AgAu5In2 (Pmm2)

This crystal was derived from CoAu5In2 (Pmm2; itself made from Au3In by substitution) by replacing Co by Ag.

How was it computed?
We optimised the atoms and lattice with plane-wave r2SCAN in VASP, keeping the symmetry. For comparison we relaxed it with PBEsol (VASP) and the machine-learned potential MACE-MPA-0.

Computing times, on virtual CPUs of a shared Intel Xeon server
Method | k-points | One run
r2SCAN (VASP) | 8×7×8 | 3.2 min on 16 CPUs
PBEsol (VASP) | 8×7×8 | 2.8 min on 2 CPUs
r2SCAN-L (VASP) | 8×7×8 | 2.2 min on 8 CPUs
MACE-MPA-0 | n/a | under 1 s on 1 CPU
One run is the wall time to compute the 8-atom cell from scratch, at fixed geometry with those k-points, plus any analysis of its bands, orbitals and charges, which differs between methods.

The density of states is a broadened average over interpolated bands, and can be 20% or more from the value at the Fermi level itself.

Where are the atoms?
The crystal is orthorhombic (Pmm2). Its primitive cell in fractional coordinates:
a, b, c = 4.705, 6.059, 5.172 Å; α, β, γ = 90°, 90°, 90°
Ag 0.5 0 0.327
In 0.5 0.5 0.3249
In 0 0 0.6772
Au 0 0.5 0.6686
Au 0 0.7502 0.1721
Au 0.5 0.7536 0.8291
Au 0 0.2498 0.1721
Au 0.5 0.2464 0.8291

What is known of its stability?
At 0 K, MACE-MPA-0 finds no imaginary vibration in a supercell of 64 atoms.

What does the calculation predict?
Property | Method and value
Formation energy (eV/atom) | r2SCAN gives −0.148, PBEsol gives −0.143, MACE-MPA-0 gives −0.131
Volume per atom (Å³) | r2SCAN gives 18.43, PBEsol gives 17.86, MACE-MPA-0 gives 18.95
Bulk modulus (GPa) | MACE-MPA-0 gives 98
Density of states at E_F (states/eV per atom) | r2SCAN gives 0.30, PBEsol gives 0.31

It has no band gap in r2SCAN.